Relaxed structures from a DFT study of Se on O's site in HfO2 (Pca21)

They can include metastable forms and reference structures, such as a clean host or a free molecule. Learned potentials proposed many of the starting structures, and made any amorphous part.

A periodic cell (Hf32O63Se), relaxed in r2SCAN:
96
Lattice="10.4923 0 0 5.2462 -10.0601 0 5.2462 0 -10.1175" pbc="T T T"
Hf 13.266 -6.241 -10.101
Hf 18.5 -6.202 -10.103
O 19.731 -9.93 -8.967
O 14.594 -9.922 -8.867
O 17.084 -5.199 -8.865
O 9.179 -4.687 -8.882
O 6.702 -0.236 -8.925
O 11.918 -0.194 -8.868
O 11.862 -5.209 -8.838
O 14.493 -4.858 -8.845
O 16.433 -7.906 -8.307
O 13.84 -7.25 -8.311
O 11.191 -2.894 -8.303
O 5.916 -2.837 -8.316
O 13.819 -2.178 -8.319
O 8.441 -7.035 -8.24
O 8.567 -2.119 -8.243
Se 10.962 -8.048 -7.978
Hf 13.17 -9.02 -7.575
Hf 18.203 -8.851 -7.611
Hf 15.57 -6.2 -7.583
Hf 7.61 -3.793 -7.596
Hf 12.97 -3.845 -7.577
Hf 10.391 -1.21 -7.572
Hf 5.093 -1.117 -7.617
Hf 10.188 -5.806 -7.496
O 9.104 -9.866 -6.36
O 11.757 -0.169 -6.356
O 14.439 -9.91 -6.294
O 6.433 -5.204 -6.325
O 11.692 -5.153 -6.284
O 14.314 -4.856 -6.318
O 9.009 -4.712 -6.259
O 6.571 -0.285 -6.337
O 7.194 -7.889 -5.768
O 15.068 -7.206 -5.775
O 12.421 -2.828 -5.779
O 4.555 -2.165 -5.806
O 7.151 -2.872 -5.747
O 9.827 -2.158 -5.735
O 12.549 -7.978 -5.626
O 9.801 -7.04 -5.592
Hf 15.949 -8.895 -5.055
Hf 10.709 -8.83 -5.14
Hf 8.045 -1.194 -5.054
Hf 13.321 -1.154 -5.084
Hf 8.025 -6.195 -5.017
Hf 13.301 -6.218 -5.026
Hf 5.407 -3.845 -5.045
Hf 10.685 -3.817 -4.978
O 14.522 -9.871 -3.816
O 9.298 -9.842 -3.835
O 6.648 -5.218 -3.777
O 11.929 -5.214 -3.774
O 9.286 -4.822 -3.753
O 14.54 -4.849 -3.783
O 6.646 -0.194 -3.817
O 11.915 -0.195 -3.836
O 3.34 -2.17 -3.261
O 8.574 -2.192 -3.251
O 5.948 -7.919 -3.228
O 11.186 -7.894 -3.242
O 8.533 -7.175 -3.189
O 13.831 -7.193 -3.222
O 5.954 -2.86 -3.235
O 11.226 -2.865 -3.214
Hf 7.726 -8.907 -2.554
Hf 12.924 -8.886 -2.575
Hf 5.081 -1.152 -2.565
Hf 10.308 -1.187 -2.571
Hf 5.076 -6.221 -2.515
Hf 10.311 -6.216 -2.526
Hf 7.697 -3.877 -2.518
Hf 12.972 -3.864 -2.507
O 9.092 -9.877 -1.278
O 14.315 -9.902 -1.338
O 6.456 -5.249 -1.254
O 11.689 -5.225 -1.267
O 3.845 -4.868 -1.262
O 1.245 -0.264 -1.345
O 6.464 -0.199 -1.286
O 9.062 -4.861 -1.241
O 7.142 -7.929 -0.728
O 12.41 -7.897 -0.72
O 4.512 -7.234 -0.722
O 9.776 -7.214 -0.71
O 1.931 -2.899 -0.685
O 7.162 -2.888 -0.714
O 4.555 -2.183 -0.74
O 9.786 -2.177 -0.749
Hf 5.381 -8.989 -0.194
Hf 10.684 -8.896 -0.017
Hf 5.425 -3.858 -0.032
Hf 10.631 -3.874 -0.01
Hf 2.815 -1.21 -0.019
Hf 8.03 -1.186 -0.02

A periodic cell (Hf32O63Se, charge +2), relaxed in r2SCAN:
96
Lattice="10.4923 0 0 5.2462 -10.0601 0 5.2462 0 -10.1175" pbc="T T T"
Hf 18.534 -6.202 -10.115
Hf 15.892 -3.89 -10.106
O 19.802 -9.823 -8.913
O 11.872 -5.128 -8.867
O 9.17 -4.638 -8.867
O 6.651 -0.251 -8.921
O 11.942 -0.17 -8.857
O 14.591 -9.888 -8.826
O 17.159 -5.216 -8.82
O 14.501 -5.038 -8.827
O 13.122 -7.436 -8.412
O 16.402 -7.852 -8.318
Se 11.255 -7.755 -8.256
O 8.682 -7.131 -8.267
O 5.886 -2.885 -8.289
O 11.182 -2.881 -8.281
O 13.82 -2.177 -8.334
O 8.535 -2.046 -8.194
Hf 18.197 -8.849 -7.601
Hf 12.974 -3.847 -7.562
Hf 7.618 -3.739 -7.576
Hf 5.057 -1.15 -7.623
Hf 13.088 -9.271 -7.469
Hf 15.688 -6.133 -7.501
Hf 10.143 -5.721 -7.463
Hf 10.413 -1.207 -7.548
O 9.13 -9.817 -6.374
O 6.452 -5.168 -6.29
O 11.703 -5.155 -6.285
O 14.331 -4.853 -6.311
O 6.505 -0.283 -6.327
O 11.773 -0.154 -6.35
O 14.445 -9.966 -6.235
O 8.988 -4.69 -6.219
O 15.009 -7.251 -5.877
O 7.164 -7.84 -5.814
O 12.428 -2.826 -5.78
O 4.538 -2.156 -5.814
O 12.5 -7.997 -5.683
O 9.806 -7.088 -5.713
O 7.138 -2.847 -5.729
O 9.842 -2.174 -5.708
Hf 15.942 -8.895 -5.054
Hf 10.692 -8.828 -5.083
Hf 13.329 -1.151 -5.077
Hf 8.049 -6.206 -4.99
Hf 13.291 -6.238 -5.044
Hf 5.395 -3.814 -5.01
Hf 8.063 -1.234 -4.978
Hf 10.71 -3.812 -4.945
O 9.305 -9.86 -3.827
O 14.544 -9.879 -3.783
O 6.663 -5.211 -3.78
O 11.946 -5.229 -3.758
O 14.543 -4.863 -3.783
O 6.661 -0.191 -3.797
O 11.918 -0.2 -3.841
O 9.313 -4.847 -3.743
O 5.971 -7.9 -3.296
O 13.845 -7.22 -3.28
O 3.354 -2.181 -3.262
O 11.191 -7.89 -3.238
O 8.578 -7.195 -3.221
O 11.247 -2.882 -3.19
O 5.963 -2.85 -3.222
O 8.6 -2.211 -3.233
Hf 7.734 -8.914 -2.573
Hf 12.937 -8.884 -2.561
Hf 10.329 -1.213 -2.564
Hf 5.077 -6.234 -2.541
Hf 10.336 -6.21 -2.497
Hf 7.703 -3.879 -2.523
Hf 12.991 -3.868 -2.497
Hf 5.087 -1.148 -2.54
O 1.262 -0.278 -1.358
O 9.09 -9.867 -1.268
O 14.31 -9.933 -1.329
O 6.46 -5.236 -1.271
O 3.863 -4.875 -1.251
O 6.466 -0.19 -1.272
O 11.708 -5.236 -1.234
O 9.077 -4.83 -1.24
O 7.09 -7.906 -0.846
O 4.483 -7.268 -0.8
O 12.397 -7.879 -0.718
O 9.721 -7.216 -0.673
O 1.939 -2.906 -0.656
O 7.161 -2.862 -0.722
O 4.545 -2.163 -0.716
O 9.807 -2.178 -0.709
Hf 5.374 -9.018 -0.267
Hf 7.956 -6.199 -0.092
Hf 10.675 -8.89 -0.014
Hf 5.431 -3.834 -0.03
Hf 2.817 -1.201 -0.021
Hf 8.032 -1.188 -0.017

A periodic cell (Hf32O63Se, charge +4), relaxed in r2SCAN:
96
Lattice="10.4923 0 0 5.2462 -10.0601 0 5.2462 0 -10.1175" pbc="T T T"
Hf 8.02 -1.176 -10.089
O 9.053 -4.585 -9.053
O 11.921 -5.189 -8.96
O 11.887 -9.948 -8.855
O 19.776 -9.782 -8.862
O 17.117 -5.244 -8.859
O 14.529 -4.856 -8.868
O 14.613 -9.9 -8.834
O 11.902 -0.269 -8.839
O 13.752 -7.257 -8.361
O 5.914 -2.771 -8.376
O 16.532 -7.871 -8.342
O 13.792 -2.124 -8.31
O 11.051 -3.099 -8.2
O 8.487 -2.042 -8.2
O 8.898 -7.142 -8.026
Hf 10.294 -5.338 -7.725
Hf 13.207 -9.023 -7.554
Hf 18.118 -8.958 -7.554
Hf 15.553 -6.216 -7.605
Hf 7.541 -3.761 -7.608
Hf 13.036 -3.826 -7.587
Hf 10.365 -1.253 -7.565
Hf 5.059 -1.122 -7.562
Se 10.577 -7.725 -7.22
O 6.408 -5.208 -6.351
O 9.08 -9.894 -6.277
O 14.422 -9.935 -6.289
O 11.72 -5.117 -6.304
O 14.318 -4.868 -6.341
O 9.028 -4.718 -6.329
O 6.555 -0.274 -6.311
O 11.727 -0.175 -6.331
O 12.297 -7.865 -5.968
O 7.155 -7.861 -5.798
O 14.956 -7.287 -5.847
O 12.431 -2.828 -5.799
O 4.549 -2.176 -5.812
O 7.137 -2.89 -5.741
O 9.83 -2.17 -5.736
O 9.878 -7.272 -5.617
Hf 7.979 -6.167 -5.072
Hf 13.293 -6.191 -5.063
Hf 15.933 -8.897 -5.02
Hf 5.392 -3.852 -5.04
Hf 10.698 -3.808 -4.969
Hf 8.082 -1.248 -5.045
Hf 13.287 -1.203 -5.025
Hf 10.713 -9.125 -4.904
O 14.529 -9.892 -3.797
O 6.656 -5.251 -3.833
O 11.912 -5.243 -3.797
O 9.285 -4.879 -3.829
O 14.523 -4.89 -3.837
O 6.688 -0.264 -3.76
O 11.929 -0.192 -3.794
O 9.301 -9.936 -3.729
O 11.242 -7.939 -3.267
O 8.589 -7.233 -3.316
O 13.834 -7.236 -3.295
O 3.367 -2.218 -3.256
O 8.608 -2.221 -3.259
O 5.952 -7.927 -3.213
O 5.942 -2.918 -3.19
O 11.238 -2.87 -3.226
Hf 5.085 -6.23 -2.551
Hf 10.328 -6.241 -2.571
Hf 7.728 -3.898 -2.562
Hf 10.325 -1.199 -2.556
Hf 7.726 -8.895 -2.514
Hf 12.967 -8.892 -2.523
Hf 12.966 -3.87 -2.539
Hf 5.082 -1.227 -2.463
O 14.353 -9.885 -1.295
O 6.496 -5.242 -1.334
O 11.733 -5.248 -1.286
O 3.874 -4.864 -1.345
O 9.118 -4.851 -1.3
O 1.225 -0.252 -1.286
O 6.476 -0.187 -1.255
O 9.066 -9.884 -1.227
O 9.783 -7.239 -0.776
O 7.106 -7.893 -0.712
O 12.445 -7.894 -0.704
O 4.53 -7.184 -0.659
O 1.937 -2.881 -0.707
O 7.156 -2.845 -0.73
O 9.781 -2.17 -0.731
O 4.517 -2.146 -0.668
Hf 5.368 -8.975 -0.196
Hf 5.449 -3.836 -0.172
Hf 8.067 -6.226 -0.057
Hf 13.233 -6.132 -0.092
Hf 10.686 -8.902 -0.018
Hf 10.65 -3.863 -0.046
Hf 8.049 -1.176 -0.017

A periodic cell (Hf32O63Se, charge -2), relaxed in r2SCAN:
96
Lattice="10.4923 0 0 5.2462 -10.0601 0 5.2462 0 -10.1175" pbc="T T T"
Hf 15.927 -8.885 -10.078
Hf 13.271 -6.231 -10.112
Hf 18.509 -6.179 -10.107
Hf 13.163 -1.3 -9.974
O 19.781 -9.973 -8.937
O 17.084 -5.187 -8.871
O 11.831 -5.125 -8.873
O 14.478 -4.874 -8.88
O 9.192 -4.623 -8.921
O 6.729 -0.232 -8.901
O 12.011 -0.001 -8.863
O 14.628 -9.971 -8.843
O 11.489 -2.489 -8.799
O 16.432 -7.842 -8.276
O 13.834 -7.265 -8.326
O 5.94 -2.836 -8.309
O 8.454 -6.982 -8.246
O 8.6 -2.151 -8.222
O 13.87 -2.192 -8.213
Se 10.979 -7.975 -7.977
Hf 13.178 -9.04 -7.572
Hf 18.239 -8.79 -7.597
Hf 15.538 -6.16 -7.588
Hf 7.61 -3.816 -7.595
Hf 5.105 -1.129 -7.592
Hf 10.249 -5.677 -7.484
Hf 12.782 -3.816 -7.504
Hf 10.398 -1.396 -7.462
O 11.766 -0.19 -6.352
O 14.446 -9.916 -6.278
O 9.12 -9.835 -6.345
O 6.428 -5.21 -6.34
O 14.325 -4.818 -6.331
O 6.576 -0.277 -6.329
O 11.835 -5.375 -6.205
O 8.958 -4.759 -6.232
O 15.071 -7.204 -5.772
O 7.148 -2.869 -5.754
O 4.571 -2.121 -5.756
O 7.183 -7.906 -5.748
O 12.439 -2.807 -5.725
O 12.575 -8.024 -5.591
O 9.791 -2.109 -5.614
O 9.796 -7.059 -5.537
Hf 15.934 -8.922 -5.059
Hf 10.722 -8.813 -5.127
Hf 10.701 -3.857 -5.104
Hf 5.383 -3.846 -5.075
Hf 13.325 -1.112 -5.071
Hf 8.015 -6.217 -5.012
Hf 13.322 -6.231 -5.021
Hf 8.025 -1.175 -5.026
O 14.51 -9.863 -3.78
O 9.287 -9.826 -3.816
O 6.61 -5.237 -3.808
O 11.916 -5.21 -3.758
O 9.275 -4.827 -3.785
O 14.52 -4.846 -3.795
O 6.632 -0.194 -3.782
O 11.903 -0.183 -3.823
O 5.925 -2.866 -3.277
O 3.318 -2.15 -3.261
O 5.931 -7.917 -3.23
O 11.175 -7.895 -3.22
O 8.51 -7.165 -3.155
O 13.813 -7.205 -3.186
O 11.202 -2.855 -3.216
O 8.545 -2.183 -3.247
Hf 7.7 -3.894 -2.594
Hf 5.071 -1.155 -2.564
Hf 7.698 -8.9 -2.53
Hf 12.913 -8.902 -2.517
Hf 5.049 -6.227 -2.526
Hf 10.31 -6.199 -2.543
Hf 12.931 -3.835 -2.52
Hf 10.261 -1.217 -2.533
O 9.054 -9.872 -1.26
O 14.265 -9.922 -1.286
O 6.46 -5.27 -1.284
O 11.675 -5.213 -1.263
O 3.834 -4.869 -1.292
O 9.055 -4.86 -1.272
O 1.214 -0.267 -1.325
O 6.396 -0.191 -1.246
O 7.173 -2.887 -0.904
O 4.503 -2.203 -0.814
O 7.126 -7.93 -0.715
O 12.395 -7.863 -0.711
O 4.505 -7.239 -0.72
O 9.765 -7.202 -0.705
O 1.915 -2.886 -0.68
O 9.754 -2.186 -0.699
Hf 5.347 -9.006 -0.166
Hf 5.458 -3.831 -0.113
Hf 10.611 -3.876 -0.003
Hf 2.829 -1.205 -0.006

A periodic cell (Hf32O63Se, charge -4), relaxed in r2SCAN:
96
Lattice="10.4923 0 0 5.2462 -10.0601 0 5.2462 0 -10.1175" pbc="T T T"
Hf 15.91 -8.889 -10.107
Hf 13.289 -6.191 -10.098
Hf 18.499 -6.159 -10.106
Hf 13.175 -1.309 -9.986
O 19.778 -9.996 -8.964
O 14.622 -9.974 -8.855
O 14.474 -4.86 -8.87
O 9.184 -4.623 -8.895
O 6.747 -0.233 -8.865
O 12.006 -0.005 -8.92
O 17.073 -5.189 -8.846
O 11.811 -5.124 -8.845
O 11.456 -2.514 -8.782
O 16.419 -7.848 -8.324
O 13.81 -7.25 -8.326
O 8.441 -6.976 -8.274
O 5.93 -2.84 -8.295
O 8.588 -2.174 -8.185
O 13.848 -2.197 -8.203
Se 10.937 -7.968 -7.992
Hf 18.277 -8.802 -7.696
Hf 13.168 -9.025 -7.574
Hf 15.532 -6.171 -7.605
Hf 5.103 -1.123 -7.605
Hf 7.593 -3.84 -7.548
Hf 12.765 -3.818 -7.486
Hf 10.196 -5.704 -7.438
Hf 10.367 -1.446 -7.442
O 9.109 -9.849 -6.381
O 11.772 -0.236 -6.386
O 14.437 -9.949 -6.308
O 6.358 -5.211 -6.311
O 14.291 -4.826 -6.325
O 6.557 -0.27 -6.322
O 11.802 -5.383 -6.177
O 8.893 -4.816 -6.183
O 17.696 -7.932 -5.939
O 15.017 -7.248 -5.87
O 7.138 -2.847 -5.754
O 4.553 -2.127 -5.762
O 12.422 -2.817 -5.706
O 12.562 -8.021 -5.587
O 9.782 -2.125 -5.587
O 9.747 -7.082 -5.492
Hf 15.967 -8.913 -5.175
Hf 10.703 -8.813 -5.13
Hf 13.332 -1.105 -5.077
Hf 13.337 -6.227 -5.018
Hf 10.685 -3.867 -5.05
Hf 5.378 -3.845 -5.024
Hf 8.019 -1.159 -5.027
Hf 7.905 -6.357 -4.876
O 9.292 -9.854 -3.875
O 14.508 -9.802 -3.829
O 6.692 -5.072 -3.807
O 14.559 -4.898 -3.788
O 6.636 -0.181 -3.788
O 11.847 -0.148 -3.832
O 6.207 -7.562 -3.735
O 11.949 -5.208 -3.738
O 9.313 -4.843 -3.747
O 5.933 -2.799 -3.264
O 3.313 -2.159 -3.276
O 11.196 -7.894 -3.22
O 13.86 -7.239 -3.188
O 11.212 -2.829 -3.184
O 8.569 -2.133 -3.243
O 8.547 -7.173 -3.054
Hf 7.748 -3.84 -2.587
Hf 5.044 -1.109 -2.575
Hf 12.926 -8.92 -2.525
Hf 10.323 -6.211 -2.52
Hf 12.944 -3.832 -2.505
Hf 10.298 -1.101 -2.539
Hf 7.483 -8.854 -2.445
Hf 5.084 -6.398 -2.436
O 14.214 -9.993 -1.279
O 9.056 -9.843 -1.28
O 6.487 -5.297 -1.273
O 11.689 -5.217 -1.253
O 3.862 -4.865 -1.29
O 9.077 -4.834 -1.257
O 6.39 -0.194 -1.271
O 1.327 -0.44 -1.236
O 7.169 -2.906 -0.876
O 4.509 -2.203 -0.815
O 12.405 -7.866 -0.73
O 9.795 -7.161 -0.66
O 9.767 -2.194 -0.683
O 7.166 -7.912 -0.63
O 4.475 -7.188 -0.627
O 1.959 -2.946 -0.631
Hf 5.382 -9.003 -0.241
Hf 5.447 -3.859 -0.126
Hf 10.626 -3.858 -0.001
Hf 2.849 -1.204 0.001

A periodic cell (Hf32O63Se, charge -3, atomic moments summing to 0.8 μB), relaxed in r2SCAN:
96
Lattice="10.4923 0 0 5.2462 -10.0601 0 5.2462 0 -10.1175" pbc="T T T"
Hf 15.931 -8.882 -10.073
Hf 13.261 -6.236 -10.101
Hf 18.542 -6.188 -10.083
Hf 8.086 -1.213 -10.109
Hf 13.167 -1.309 -9.968
O 17.287 -10.032 -8.894
O 19.8 -9.983 -8.94
O 17.066 -5.202 -8.877
O 11.85 -5.089 -8.878
O 14.48 -4.876 -8.881
O 9.139 -4.522 -8.911
O 6.725 -0.229 -8.904
O 14.632 -9.962 -8.849
O 11.491 -2.471 -8.793
O 16.423 -7.85 -8.269
O 13.838 -7.26 -8.317
O 5.937 -2.842 -8.309
O 8.43 -6.978 -8.236
O 13.877 -2.184 -8.21
O 8.581 -2.115 -8.182
Se 10.972 -7.923 -8.012
Hf 13.178 -9.046 -7.573
Hf 18.24 -8.784 -7.597
Hf 15.543 -6.159 -7.597
Hf 7.618 -3.84 -7.585
Hf 5.116 -1.132 -7.595
Hf 10.228 -5.658 -7.486
Hf 12.796 -3.812 -7.507
Hf 10.383 -1.424 -7.431
O 11.774 -0.187 -6.367
O 14.452 -9.917 -6.274
O 9.13 -9.821 -6.347
O 6.432 -5.217 -6.338
O 14.358 -4.797 -6.331
O 6.577 -0.269 -6.33
O 11.895 -5.367 -6.244
O 8.927 -4.705 -6.185
O 15.075 -7.201 -5.771
O 4.567 -2.114 -5.752
O 7.186 -7.906 -5.743
O 7.127 -2.849 -5.738
O 12.423 -2.793 -5.735
O 12.572 -8.021 -5.602
O 9.802 -2.109 -5.585
O 9.799 -7.045 -5.543
Hf 15.935 -8.925 -5.069
Hf 10.726 -8.802 -5.13
Hf 10.692 -3.902 -5.127
Hf 5.387 -3.841 -5.075
Hf 13.325 -1.112 -5.078
Hf 8.018 -6.214 -5.01
Hf 13.331 -6.221 -5.04
Hf 8.026 -1.174 -5.025
O 14.514 -9.864 -3.778
O 9.286 -9.828 -3.818
O 6.609 -5.235 -3.808
O 11.914 -5.227 -3.767
O 9.273 -4.842 -3.76
O 14.518 -4.847 -3.796
O 6.632 -0.194 -3.782
O 11.902 -0.189 -3.833
O 5.917 -2.872 -3.265
O 3.311 -2.155 -3.265
O 5.937 -7.921 -3.241
O 11.172 -7.898 -3.224
O 8.513 -7.175 -3.156
O 13.811 -7.21 -3.203
O 11.198 -2.872 -3.204
O 8.532 -2.186 -3.239
Hf 7.698 -3.901 -2.584
Hf 5.067 -1.16 -2.561
Hf 7.698 -8.906 -2.533
Hf 12.915 -8.898 -2.512
Hf 5.045 -6.238 -2.533
Hf 10.313 -6.203 -2.53
Hf 12.923 -3.845 -2.522
Hf 10.258 -1.235 -2.54
O 9.051 -9.881 -1.262
O 14.254 -9.941 -1.289
O 6.458 -5.291 -1.283
O 11.679 -5.206 -1.268
O 3.845 -4.88 -1.29
O 9.049 -4.869 -1.262
O 1.212 -0.278 -1.336
O 6.39 -0.191 -1.252
O 7.168 -2.895 -0.897
O 4.497 -7.28 -0.764
O 4.503 -2.208 -0.808
O 7.132 -7.941 -0.723
O 12.391 -7.852 -0.723
O 9.764 -7.203 -0.699
O 1.922 -2.886 -0.678
O 9.754 -2.198 -0.701
Hf 5.345 -9.025 -0.177
Hf 5.452 -3.856 -0.102
Hf 10.618 -3.883 0.001

A periodic cell (Hf32O63Se, charge -1, atomic moments summing to 0.7 μB), relaxed in r2SCAN:
96
Lattice="10.4923 0 0 5.2462 -10.0601 0 5.2462 0 -10.1175" pbc="T T T"
Hf 13.261 -6.227 -10.095
Hf 18.506 -6.188 -10.09
Hf 15.862 -3.869 -10.112
Hf 13.254 -1.2 -10.103
O 19.745 -9.937 -8.956
O 14.597 -9.911 -8.865
O 17.086 -5.183 -8.858
O 9.189 -4.65 -8.878
O 6.698 -0.223 -8.921
O 11.941 -0.124 -8.864
O 11.854 -5.169 -8.84
O 14.486 -4.862 -8.85
O 11.25 -2.733 -8.482
O 16.428 -7.88 -8.296
O 13.828 -7.244 -8.302
O 5.923 -2.834 -8.306
O 13.826 -2.188 -8.308
O 8.435 -7.01 -8.236
O 8.563 -2.111 -8.248
Se 10.943 -7.99 -7.969
Hf 13.165 -9.015 -7.564
Hf 18.213 -8.816 -7.604
Hf 15.559 -6.178 -7.58
Hf 7.619 -3.79 -7.59
Hf 10.385 -1.192 -7.573
Hf 5.087 -1.122 -7.608
Hf 10.231 -5.746 -7.459
Hf 12.893 -3.844 -7.543
O 9.1 -9.859 -6.356
O 11.756 -0.169 -6.352
O 14.443 -9.896 -6.285
O 6.436 -5.208 -6.323
O 14.339 -4.832 -6.317
O 6.569 -0.289 -6.34
O 11.81 -5.338 -6.194
O 8.976 -4.744 -6.223
O 7.19 -7.896 -5.757
O 15.072 -7.201 -5.771
O 12.411 -2.83 -5.79
O 4.549 -2.151 -5.793
O 9.809 -2.152 -5.758
O 7.145 -2.869 -5.746
O 12.563 -8.016 -5.592
O 9.793 -7.056 -5.548
Hf 15.94 -8.896 -5.051
Hf 10.715 -8.827 -5.131
Hf 5.397 -3.848 -5.057
Hf 8.05 -1.19 -5.058
Hf 13.313 -1.147 -5.083
Hf 8.015 -6.207 -5.003
Hf 13.317 -6.226 -5.018
Hf 10.692 -3.859 -5.049
O 14.523 -9.872 -3.804
O 9.288 -9.838 -3.832
O 6.63 -5.22 -3.779
O 9.276 -4.823 -3.753
O 14.53 -4.845 -3.78
O 6.641 -0.2 -3.807
O 11.912 -0.187 -3.834
O 11.922 -5.222 -3.738
O 3.332 -2.165 -3.271
O 8.567 -2.189 -3.261
O 5.942 -7.911 -3.225
O 11.176 -7.901 -3.219
O 8.524 -7.167 -3.16
O 13.829 -7.201 -3.192
O 5.942 -2.86 -3.245
O 11.225 -2.849 -3.244
Hf 12.918 -8.891 -2.563
Hf 5.075 -1.153 -2.569
Hf 10.299 -1.204 -2.568
Hf 7.715 -8.9 -2.543
Hf 5.064 -6.216 -2.507
Hf 10.312 -6.201 -2.525
Hf 7.697 -3.876 -2.539
Hf 12.948 -3.851 -2.51
O 9.082 -9.865 -1.274
O 14.296 -9.906 -1.321
O 6.457 -5.249 -1.255
O 3.833 -4.862 -1.264
O 1.233 -0.258 -1.344
O 6.444 -0.192 -1.273
O 11.677 -5.212 -1.247
O 9.056 -4.851 -1.242
O 7.165 -2.873 -0.775
O 4.526 -2.18 -0.775
O 7.137 -7.925 -0.715
O 12.409 -7.881 -0.712
O 4.512 -7.228 -0.71
O 9.772 -7.197 -0.695
O 1.916 -2.882 -0.689
O 9.779 -2.175 -0.742
Hf 5.371 -8.988 -0.183
Hf 5.429 -3.832 -0.052
Hf 10.685 -8.873 -0.006
Hf 2.808 -1.199 -0.016

A periodic cell (Hf32O63Se, charge +1, atomic moments summing to 0.8 μB), relaxed in r2SCAN:
96
Lattice="10.4923 0 0 5.2462 -10.0601 0 5.2462 0 -10.1175" pbc="T T T"
Hf 13.264 -6.239 -10.109
O 19.766 -9.89 -8.941
O 17.104 -5.232 -8.851
O 9.166 -4.684 -8.886
O 6.691 -0.198 -8.918
O 11.919 -0.206 -8.863
O 14.593 -9.915 -8.85
O 11.864 -5.201 -8.834
O 14.497 -4.874 -8.841
O 16.437 -7.894 -8.304
O 13.743 -7.275 -8.295
O 11.173 -2.913 -8.28
O 5.909 -2.847 -8.323
O 13.813 -2.162 -8.315
O 8.546 -7.102 -8.227
O 8.55 -2.113 -8.231
Se 10.892 -7.955 -8.06
Hf 18.165 -8.883 -7.59
Hf 15.554 -6.207 -7.57
Hf 7.594 -3.793 -7.595
Hf 12.977 -3.836 -7.569
Hf 10.377 -1.218 -7.565
Hf 5.087 -1.142 -7.608
Hf 13.145 -9.074 -7.541
Hf 10.201 -5.72 -7.479
O 9.116 -9.844 -6.36
O 14.427 -9.918 -6.287
O 6.421 -5.209 -6.326
O 11.699 -5.131 -6.269
O 14.308 -4.857 -6.313
O 6.544 -0.262 -6.339
O 11.749 -0.17 -6.349
O 8.996 -4.694 -6.248
O 7.184 -7.889 -5.766
O 15.055 -7.211 -5.772
O 7.135 -2.862 -5.754
O 12.419 -2.817 -5.774
O 4.547 -2.167 -5.811
O 12.512 -7.96 -5.691
O 9.825 -2.151 -5.72
O 9.808 -7.05 -5.629
Hf 10.7 -8.83 -5.109
Hf 13.324 -1.153 -5.074
Hf 15.938 -8.892 -5.042
Hf 8.028 -6.203 -5.021
Hf 13.295 -6.222 -5.028
Hf 5.403 -3.85 -5.041
Hf 10.686 -3.801 -4.952
Hf 8.038 -1.203 -5.04
O 14.521 -9.876 -3.81
O 9.301 -9.849 -3.825
O 6.651 -5.223 -3.781
O 11.93 -5.216 -3.767
O 14.537 -4.852 -3.784
O 9.287 -4.831 -3.752
O 6.647 -0.192 -3.812
O 11.915 -0.197 -3.834
O 3.345 -2.172 -3.26
O 8.577 -2.201 -3.252
O 5.95 -7.928 -3.219
O 11.192 -7.892 -3.246
O 8.546 -7.183 -3.202
O 13.83 -7.204 -3.24
O 5.957 -2.864 -3.232
O 11.232 -2.872 -3.197
Hf 7.737 -8.912 -2.556
Hf 12.926 -8.888 -2.567
Hf 5.086 -1.16 -2.554
Hf 10.308 -1.199 -2.575
Hf 5.076 -6.223 -2.524
Hf 10.315 -6.214 -2.521
Hf 7.699 -3.884 -2.518
Hf 12.981 -3.865 -2.505
O 1.257 -0.282 -1.351
O 9.094 -9.878 -1.269
O 14.318 -9.916 -1.338
O 6.461 -5.251 -1.254
O 11.706 -5.237 -1.26
O 3.851 -4.874 -1.262
O 6.468 -0.201 -1.28
O 9.071 -4.859 -1.241
O 7.134 -7.93 -0.732
O 12.409 -7.901 -0.715
O 4.501 -7.245 -0.749
O 9.77 -7.216 -0.701
O 1.939 -2.906 -0.673
O 7.162 -2.882 -0.708
O 4.55 -2.182 -0.73
O 9.79 -2.182 -0.738
Hf 5.385 -9.003 -0.245
Hf 10.678 -8.901 -0.013
Hf 13.262 -6.203 -0.003
Hf 5.428 -3.856 -0.036
Hf 10.639 -3.884 -0.011
Hf 2.815 -1.209 -0.008
Hf 8.037 -1.19 -0.019
